Relaxed structures: ScGe

The amount of As in ScGe was varied, by putting it in place of one Ge atom in cells of 28, 16 and 8 atoms. In each cell the atoms and the lattice relaxed.

ScGe (Cmcm), relaxed in r2SCAN (our DFT code):
{"group": "Cmcm", "cell": {"a": 4.005, "b": 10.089, "c": 3.773}, "sites": [["Ge", "4c", 0, 0.4103, 0.75], ["Sc", "4c", 0, 0.1365, 0.75]]}

ScGe (Cmcm), relaxed in LDA (VASP):
{"group": "Cmcm", "cell": {"a": 3.934, "b": 9.93, "c": 3.719}, "sites": [["Ge", "4c", 0, 0.4094, 0.75], ["Sc", "4c", 0, 0.1362, 0.75]]}

ScGe (Cmcm), relaxed in LAK (VASP):
{"group": "Cmcm", "cell": {"a": 4.045, "b": 10.187, "c": 3.802}, "sites": [["Ge", "4c", 0, 0.411, 0.75], ["Sc", "4c", 0, 0.1373, 0.75]]}

ScGe (Cmcm), relaxed in HSE06 (our DFT code):
{"group": "Cmcm", "cell": {"a": 4.007, "b": 10.093, "c": 3.762}, "sites": [["Ge", "4c", 0, 0.4103, 0.75], ["Sc", "4c", 0, 0.1368, 0.75]]}

As substituting for Ge in ScGe (Cmcm), 7.14% As, relaxed in r2SCAN (our DFT code):
28
Lattice="5.9677 5.0543 -3.7921 5.9677 -5.0543 -3.7921 -7.9573 0 -3.7928" pbc="T T T"
Sc 0.002 -1.37 -8.536
Sc 4 -1.378 -8.547
Ge 1.999 0.91 -8.541
Ge 5.965 0.973 -8.467
Sc -1.952 -3.694 -6.641
Sc 1.952 -3.694 -6.632
Ge -1.999 -0.922 -6.63
Ge 1.998 -0.922 -6.644
Ge 5.965 -0.902 -6.631
Ge 9.952 -0.904 -6.646
Sc 0 1.338 -6.637
Sc 3.972 1.387 -6.631
Sc 7.963 1.385 -6.637
As 0 4.032 -6.637
Ge -5.966 0.973 -4.806
Sc 1.963 3.68 -4.754
Ge 3.978 -4.141 -4.74
Sc -4 -1.378 -4.726
Sc -0.003 -1.37 -4.737
Sc 3.978 -1.383 -4.74
Ge -2 0.91 -4.732
Ge 1.99 0.912 -4.746
Ge 5.966 0.912 -4.735
Sc 5.994 3.68 -4.727
Ge -1.995 -0.904 -2.834
Ge 1.992 -0.902 -2.849
Sc -0.006 1.385 -2.843
Sc 3.985 1.387 -2.85

As substituting for Ge in ScGe (Cmcm), 7.14% As, relaxed in PBEsol (our DFT code):
28
Lattice="5.9211 5.007 -3.754 5.9211 -5.007 -3.754 -7.8948 0 -3.754" pbc="T T T"
Sc 3.966 -1.366 -8.46
Ge 1.982 0.9 -8.453
Sc 0.002 -1.36 -8.447
Ge 5.919 0.951 -8.393
Sc -1.945 -3.656 -6.573
Sc 1.945 -3.656 -6.566
Ge -1.982 -0.909 -6.564
Ge 1.982 -0.909 -6.575
Ge 5.919 -0.896 -6.564
Ge 9.871 -0.898 -6.577
Sc 0 1.341 -6.57
Sc 3.94 1.374 -6.564
Sc 7.902 1.37 -6.569
As 0 4.027 -6.57
Ge 3.947 -4.104 -4.693
Sc -3.966 -1.366 -4.679
Sc -0.002 -1.36 -4.692
Sc 3.947 -1.371 -4.693
Ge -1.982 0.9 -4.686
Ge 1.974 0.901 -4.695
Ge 5.921 0.901 -4.69
Ge -5.919 0.951 -4.746
Sc 1.952 3.643 -4.704
Sc 5.943 3.643 -4.681
Ge -1.976 -0.898 -2.808
Ge 1.975 -0.896 -2.821
Sc -0.007 1.37 -2.816
Sc 3.954 1.374 -2.821

As substituting for Ge in ScGe (Cmcm), 7.14% As, relaxed in HSE06 (our DFT code):
28
Lattice="5.9671 5.0563 -3.7817 5.9671 -5.0563 -3.7817 -7.9565 0 -3.7823" pbc="T T T"
Sc 0.002 -1.375 -8.514
Sc 4.001 -1.382 -8.526
Ge 1.998 0.908 -8.52
Ge 5.964 0.969 -8.446
Sc -1.953 -3.691 -6.625
Sc 1.953 -3.691 -6.612
Ge -1.999 -0.921 -6.61
Ge 1.999 -0.921 -6.627
Ge 5.964 -0.902 -6.614
Ge 9.951 -0.903 -6.63
Sc 0 1.341 -6.618
Sc 3.972 1.391 -6.614
Sc 7.96 1.389 -6.621
As 0 4.036 -6.618
Ge -5.964 0.969 -4.791
Ge 3.978 -4.141 -4.727
Sc -4.001 -1.382 -4.711
Sc -0.003 -1.375 -4.723
Sc 3.978 -1.387 -4.727
Ge -1.998 0.908 -4.717
Ge 1.991 0.914 -4.734
Ge 5.965 0.914 -4.721
Sc 1.961 3.679 -4.743
Sc 5.995 3.679 -4.711
Ge -1.995 -0.903 -2.824
Ge 1.992 -0.902 -2.841
Sc -0.004 1.389 -2.834
Sc 3.984 1.391 -2.841

As substituting for Ge in ScGe (Cmcm), 12.5% As, relaxed in r2SCAN (our DFT code):
16
Lattice="1.9767 5.0626 -3.8117 1.9767 -5.0626 -3.8117 -7.9061 0 0.0004" pbc="T T T"
As -1.976 -1.01 -6.67
Ge 1.977 -0.903 -6.67
Sc -3.923 -1.37 -4.775
Sc -0.029 -1.376 -4.763
Ge 1.977 0.914 -4.787
Sc -2.006 3.693 -4.754
Sc 2.006 3.686 -4.766
Ge -1.975 0.977 -4.7
Sc -5.887 -3.701 -2.868
Ge -5.932 -0.921 -2.878
Sc -3.953 1.353 -2.858
Sc 0 1.389 -2.859
Sc -2.019 -3.701 -2.849
Ge -1.974 -0.921 -2.839
Ge -5.931 0.977 -1.017
Ge -1.977 0.914 -0.931

As substituting for Ge in ScGe (Cmcm), 12.5% As, relaxed in PBEsol (our DFT code):
16
Lattice="1.9626 5.0114 -3.7697 1.9626 -5.0114 -3.7697 -7.8497 0 0.0004" pbc="T T T"
As -1.962 -0.973 -6.597
Ge 1.963 -0.898 -6.597
Sc -3.898 -1.361 -4.72
Sc -0.026 -1.366 -4.714
Ge 1.963 0.903 -4.73
Ge -1.961 0.952 -4.659
Sc 1.989 3.645 -4.711
Sc -1.989 3.651 -4.704
Sc -5.853 -3.659 -2.834
Sc -1.997 -3.659 -2.82
Ge -5.89 -0.909 -2.846
Ge -1.96 -0.909 -2.808
Sc -3.925 1.351 -2.827
Sc 0 1.375 -2.827
Ge -5.888 0.952 -0.995
Ge -1.963 0.903 -0.925

As substituting for Ge in ScGe (Cmcm), 12.5% As, relaxed in HSE06 (our DFT code):
16
Lattice="1.9747 5.0642 -3.8038 1.9747 -5.0642 -3.8038 -7.8981 0 0.0004" pbc="T T T"
As -1.974 -1.004 -6.656
Ge 1.975 -0.902 -6.657
Sc -3.917 -1.377 -4.767
Sc -0.031 -1.379 -4.753
Ge 1.976 0.914 -4.778
Sc 2.006 3.685 -4.756
Ge -1.974 0.972 -4.691
Sc -2.006 3.687 -4.742
Sc -5.881 -3.697 -2.863
Ge -5.926 -0.92 -2.872
Sc -3.949 1.358 -2.853
Sc 0 1.394 -2.853
Sc -2.017 -3.697 -2.842
Ge -1.972 -0.92 -2.833
Ge -5.924 0.972 -1.014
Ge -1.976 0.914 -0.927

As substituting for Ge in ScGe (Cmcm), 25% As, relaxed in r2SCAN (our DFT code):
8
Lattice="1.9513 -5.0817 0 3.8983 -0.0017 3.8543 -3.8983 0.0017 3.8543" pbc="T T T"
Sc 2.016 -3.742 0.964
Ge -0.002 -4.09 2.796
Sc 0.001 -1.37 2.893
Ge 3.896 -4.091 2.986
Sc 1.882 -3.714 4.818
As -1.938 -1.023 4.818
Ge 1.948 -0.927 4.818
Sc 0.001 -1.37 6.742

As substituting for Ge in ScGe (Cmcm), 25% As, relaxed in PBEsol (our DFT code):
8
Lattice="1.94 -5.0204 -0.0001 3.8783 -0.0007 3.8008 -3.8783 0.0008 3.8008" pbc="T T T"
Sc 1.997 -3.683 0.95
Ge -0.001 -4.059 2.772
Ge 3.877 -4.059 2.929
Sc 0 -1.36 2.854
Sc 1.881 -3.665 4.751
As -1.934 -0.978 4.751
Ge 1.94 -0.916 4.751
Sc 0 -1.36 6.647

As substituting for Ge in ScGe (Cmcm), 25% As, relaxed in LDA (VASP):
8
Lattice="1.9233 -4.9806 0 3.8452 -0.0006 3.7743 -3.8452 0.0006 3.7743" pbc="T T T"
Sc 1.979 -3.656 0.944
Ge -0.002 -4.019 2.755
Sc 0 -1.346 2.836
Ge 3.844 -4.02 2.906
Sc 1.866 -3.641 4.718
As -1.918 -0.974 4.718
Ge 1.924 -0.92 4.718
Sc 0 -1.346 6.6

As substituting for Ge in ScGe (Cmcm), 25% As, relaxed in LAK (VASP):
8
Lattice="1.9723 -5.119 0 3.9347 -0.0038 3.8836 -3.9347 0.0038 3.8836" pbc="T T T"
Sc 2.041 -3.771 0.971
Ge 0.005 -4.129 2.821
Sc -0.004 -1.379 2.915
Ge 3.94 -4.133 3.004
Sc 1.903 -3.737 4.854
As -1.958 -1.015 4.854
Ge 1.965 -0.933 4.854
Sc -0.004 -1.379 6.794

As substituting for Ge in ScGe (Cmcm), 25% As, relaxed in HSE06 (our DFT code):
8
Lattice="1.9489 -5.0819 0 3.8914 -0.0025 3.8469 -3.8914 0.0025 3.8469" pbc="T T T"
Sc 2.012 -3.736 0.962
Ge -0.002 -4.093 2.792
Sc 0.002 -1.376 2.889
Ge 3.889 -4.096 2.979
Sc 1.881 -3.709 4.809
As -1.933 -1.011 4.809
Ge 1.946 -0.931 4.809
Sc 0.002 -1.376 6.729
